Orthorhombic In2CrO5 from first principles

The starting structure is that of Al2TiO5 (Cmcm), with Ti replaced by Cr, and Al replaced by In.

Method
VASP relaxed the atoms and the lattice in PBE+U, with PBE PAW potentials (O, Cr_pv, In_d), a 520 eV cutoff, Gaussian smearing of 0.05 eV, U = 3.7 eV on Cr d and 6×6×2 k-points along the computed cell's own vectors. r2SCAN was run once at that geometry, with no U, from the same starting spins. Its potential for Cr has the 3p shell in the core. The spins are collinear and spin–orbit coupling is left out, so no moment has an orbital part. An atom's moment is the part within a sphere round it, so the atoms' moments needn't add up to the cell's. In a test, such moments on V to Ni lay typically 0.2 to 0.4 μB from measured ordered moments. In a test, a search of spin orders like the one below ended with antiparallel spins for three in four known antiferromagnets, and with parallel ones for seven in eight ferromagnets.

Computing times, on virtual CPUs of a shared Intel Xeon server
Method | k-points | Work | Runs | Total CPU time
PBE+U (VASP) | 6×6×2 | 1 cell of 16 atoms, relaxed | 4 | 49 min
r2SCAN (VASP) | 6×6×2 | 1 cell of 16 atoms, fixed geometry | 1 | 72 min
A total includes any relaxation, mostly from another method's geometry, and further runs for band edges, spin states, other properties or references, whose cells and meshes can differ.

The PBE+U formation energy is against the pure elements, each relaxed by the same method but with no U on Cr. It includes the fitted corrections of Wang et al. (2021) that the Materials Project uses: −0.687 eV for each O and −1.999 eV for each Cr. In a test on known compounds, such values lay typically 0.05 eV per atom from measured enthalpies, and over 0.18 in one case of ten. It doesn't show whether the crystal is stable against other compounds.

Results
Net spin moment of the 16-atom cell: PBE+U gives 4.00 μB, r2SCAN gives 4.00 μB
Formation energy: PBE+U gives −1.916 eV/atom
Volume: PBE+U gives 13.53 Å³ per atom

In PBE+U the state given has parallel spins, and a gap at the computed k-points. Its spins started with sizes of 4 μB on Cr. The crystal was first relaxed from a start with parallel spins, and one other pattern of signs was then tried at that geometry. The first state is the one given. The other had antiparallel spins that cancel, and lay 4 meV per atom of Cr above it. So small a difference leaves the true order open. The relaxation kept the symmetry of the atoms and their starting spins. Any distortions of under 0.02 Å were then averaged out.

Structure
The crystal is orthorhombic (Cmcm). Its 16-atom cell in extended XYZ format, in Å:
16
Lattice="1.965 -5.3688 0 1.965 5.3688 0 0 0 10.2623" pbc="T T T"
O 1.965 3.156 6.109
O 1.965 -3.156 4.154
O 1.965 -3.156 0.977
O 1.965 3.156 9.285
O 1.965 0.557 6.378
O 1.965 -0.557 3.884
O 1.965 -2.911 7.697
O 1.965 2.911 2.566
O 1.965 0.557 9.015
O 1.965 -0.557 1.247
Cr 1.965 1.865 7.697
Cr 1.965 -1.865 2.566
In 1.965 1.505 4.413
In 1.965 -1.505 5.849
In 1.965 1.505 0.718
In 1.965 -1.505 9.544

Spin moments in μB, in the same order of atoms:
PBE+U: −0.02 −0.02 −0.02 −0.02 −0.05 −0.05 −0.08 −0.08 −0.05 −0.05 2.17 2.17 0.02 0.02 0.02 0.02
r2SCAN: −0.02 −0.02 −0.02 −0.02 −0.04 −0.04 −0.07 −0.07 −0.04 −0.04 2.11 2.11 0.02 0.02 0.02 0.02